Relaxed structures: PtSSe

In PtSSe, every Pt atom was replaced by Ti or Zr. Each began in the structure of PtSSe, and the atoms and the lattice relaxed within its symmetry.

PtSSe (R-3m), relaxed in rev-vdW-DF2 (CP2K):
{"group": "R-3m", "cell": {"a": 3.656, "c": 31.745}, "sites": [["Pt", "6c", 0, 0, 0.0745], ["S", "6c", 0, 0, 0.3699], ["Se", "6c", 0, 0, 0.2154]]}

TiSSe (R-3m), relaxed in r2SCAN+D3(BJ) (our DFT code):
{"group": "R-3m", "cell": {"a": 3.462, "c": 35.947}, "sites": [["S", "6c", 0, 0, 0.3736], ["Se", "6c", 0, 0, 0.2115], ["Ti", "6c", 0, 0, 0.0774]]}

TiSSe (R-3m), relaxed in rVV10 (our DFT code):
{"group": "R-3m", "cell": {"a": 3.503, "c": 36.217}, "sites": [["S", "6c", 0, 0, 0.3734], ["Se", "6c", 0, 0, 0.2111], ["Ti", "6c", 0, 0, 0.0771]]}

TiSSe (R-3m), relaxed in HSE06+D3(BJ) (our DFT code):
{"group": "R-3m", "cell": {"a": 3.412, "c": 34.625}, "sites": [["S", "6c", 0, 0, 0.3723], ["Se", "6c", 0, 0, 0.2099], ["Ti", "6c", 0, 0, 0.0777]]}

ZrSSe (R-3m), relaxed in r2SCAN+D3(BJ) (our DFT code):
{"group": "R-3m", "cell": {"a": 3.728, "c": 36.55}, "sites": [["S", "6c", 0, 0, 0.374], ["Se", "6c", 0, 0, 0.2105], ["Zr", "6c", 0, 0, 0.0786]]}

ZrSSe (R-3m), relaxed in rVV10 (our DFT code):
{"group": "R-3m", "cell": {"a": 3.762, "c": 36.542}, "sites": [["S", "6c", 0, 0, 0.3734], ["Se", "6c", 0, 0, 0.2098], ["Zr", "6c", 0, 0, 0.0783]]}

ZrSSe (R-3m), relaxed in HSE06+D3(BJ) (our DFT code):
{"group": "R-3m", "cell": {"a": 3.674, "c": 35.267}, "sites": [["S", "6c", 0, 0, 0.3724], ["Se", "6c", 0, 0, 0.2087], ["Zr", "6c", 0, 0, 0.0786]]}

ZrSSe (R-3m), relaxed in rev-vdW-DF2 (CP2K):
{"group": "R-3m", "cell": {"a": 3.71, "c": 36.497}, "sites": [["S", "6c", 0, 0, 0.3728], ["Se", "6c", 0, 0, 0.2103], ["Zr", "6c", 0, 0, 0.0778]]}

ZrSSe (R-3m), held on the lattice of PtSSe, relaxed in r2SCAN+D3(BJ) (our DFT code):
{"group": "R-3m", "cell": {"a": 3.623, "c": 32.047}, "sites": [["S", "6c", 0, 0, 0.369], ["Se", "6c", 0, 0, 0.2052], ["Zr", "6c", 0, 0, 0.0785]]}

ZrSSe (R-3m), held on the lattice of PtSSe, relaxed in rVV10 (our DFT code):
{"group": "R-3m", "cell": {"a": 3.699, "c": 32.006}, "sites": [["S", "6c", 0, 0, 0.3691], ["Se", "6c", 0, 0, 0.2051], ["Zr", "6c", 0, 0, 0.0783]]}

ZrSSe (R-3m), held on the lattice of PtSSe, relaxed in HSE06+D3(BJ) (our DFT code):
{"group": "R-3m", "cell": {"a": 3.592, "c": 30.304}, "sites": [["S", "6c", 0, 0, 0.3678], ["Se", "6c", 0, 0, 0.2038], ["Zr", "6c", 0, 0, 0.0785]]}
